Relaxed structures: Sc2ZrGaC

In Sc2ZrGaC, a fraction x of the Ga atoms was replaced by Zn. Every composition used one cell of 10 atoms with 2 of these sites, and the atoms and the lattice relaxed.

Sc2ZrGaC (P4/mmm), relaxed in r2SCAN+SOC (our DFT code):
{"group": "P4/mmm", "cell": {"a": 4.442, "c": 4.523}, "sites": [["C", "1b", 0, 0, 0.5], ["Ga", "1c", 0.5, 0.5, 0], ["Sc", "2e", 0, 0.5, 0.5], ["Zr", "1a", 0, 0, 0]]}

Sc2ZrGaC (P4/mmm), relaxed in r2SCAN-L (VASP):
{"group": "P4/mmm", "cell": {"a": 4.438, "c": 4.52}, "sites": [["C", "1b", 0, 0, 0.5], ["Ga", "1c", 0.5, 0.5, 0], ["Sc", "2e", 0, 0.5, 0.5], ["Zr", "1a", 0, 0, 0]]}

Sc2ZrGaC (P4/mmm), relaxed in HSE03 (our DFT code):
{"group": "P4/mmm", "cell": {"a": 4.439, "c": 4.519}, "sites": [["C", "1b", 0, 0, 0.5], ["Ga", "1c", 0.5, 0.5, 0], ["Sc", "2e", 0, 0.5, 0.5], ["Zr", "1a", 0, 0, 0]]}

Sc4Zr2ZnGaC2 (I4/mmm), relaxed in PBEsol (our DFT code):
{"group": "I4/mmm", "cell": {"a": 6.237, "c": 9.0}, "sites": [["C", "4d", 0, 0.5, 0.25], ["Ga", "2b", 0, 0, 0.5], ["Sc", "8f", 0.25, 0.25, 0.25], ["Zn", "2a", 0, 0, 0], ["Zr", "4c", 0, 0.5, 0]]}

Sc4Zr2ZnGaC2 (I4/mmm), relaxed in r2SCAN+SOC (our DFT code):
{"group": "I4/mmm", "cell": {"a": 6.291, "c": 9.067}, "sites": [["C", "4d", 0, 0.5, 0.25], ["Ga", "2b", 0, 0, 0.5], ["Sc", "8f", 0.25, 0.25, 0.25], ["Zn", "2a", 0, 0, 0], ["Zr", "4c", 0, 0.5, 0]]}

Sc4Zr2ZnGaC2 (I4/mmm), relaxed in r2SCAN-L (VASP):
{"group": "I4/mmm", "cell": {"a": 6.284, "c": 9.06}, "sites": [["C", "4d", 0, 0.5, 0.25], ["Ga", "2b", 0, 0, 0.5], ["Sc", "8f", 0.25, 0.25, 0.25], ["Zn", "2a", 0, 0, 0], ["Zr", "4c", 0, 0.5, 0]]}

Sc4Zr2ZnGaC2 (I4/mmm), relaxed in HSE06 (our DFT code):
{"group": "I4/mmm", "cell": {"a": 6.289, "c": 9.058}, "sites": [["C", "4d", 0, 0.5, 0.25], ["Ga", "2b", 0, 0, 0.5], ["Sc", "8f", 0.25, 0.25, 0.25], ["Zn", "2a", 0, 0, 0], ["Zr", "4c", 0, 0.5, 0]]}

Sc4Zr2ZnGaC2 (I4/mmm), relaxed in HSE03 (our DFT code):
{"group": "I4/mmm", "cell": {"a": 6.293, "c": 9.063}, "sites": [["C", "4d", 0, 0.5, 0.25], ["Ga", "2b", 0, 0, 0.5], ["Sc", "8f", 0.25, 0.25, 0.25], ["Zn", "2a", 0, 0, 0], ["Zr", "4c", 0, 0.5, 0]]}

Sc2ZrZnC (P4/mmm), relaxed in r2SCAN (our DFT code):
{"group": "P4/mmm", "cell": {"a": 4.455, "c": 4.552}, "sites": [["C", "1b", 0, 0, 0.5], ["Sc", "2e", 0, 0.5, 0.5], ["Zn", "1c", 0.5, 0.5, 0], ["Zr", "1a", 0, 0, 0]]}

Sc2ZrZnC (P4/mmm), relaxed in PBEsol (our DFT code):
{"group": "P4/mmm", "cell": {"a": 4.417, "c": 4.511}, "sites": [["C", "1b", 0, 0, 0.5], ["Sc", "2e", 0, 0.5, 0.5], ["Zn", "1c", 0.5, 0.5, 0], ["Zr", "1a", 0, 0, 0]]}

Sc2ZrZnC (P4/mmm), relaxed in r2SCAN+SOC (our DFT code):
{"group": "P4/mmm", "cell": {"a": 4.455, "c": 4.551}, "sites": [["C", "1b", 0, 0, 0.5], ["Sc", "2e", 0, 0.5, 0.5], ["Zn", "1c", 0.5, 0.5, 0], ["Zr", "1a", 0, 0, 0]]}

Sc2ZrZnC (P4/mmm), relaxed in HSE06 (our DFT code):
{"group": "P4/mmm", "cell": {"a": 4.458, "c": 4.552}, "sites": [["C", "1b", 0, 0, 0.5], ["Sc", "2e", 0, 0.5, 0.5], ["Zn", "1c", 0.5, 0.5, 0], ["Zr", "1a", 0, 0, 0]]}

Sc2ZrZnC (P4/mmm), relaxed in HSE03 (our DFT code):
{"group": "P4/mmm", "cell": {"a": 4.462, "c": 4.554}, "sites": [["C", "1b", 0, 0, 0.5], ["Sc", "2e", 0, 0.5, 0.5], ["Zn", "1c", 0.5, 0.5, 0], ["Zr", "1a", 0, 0, 0]]}
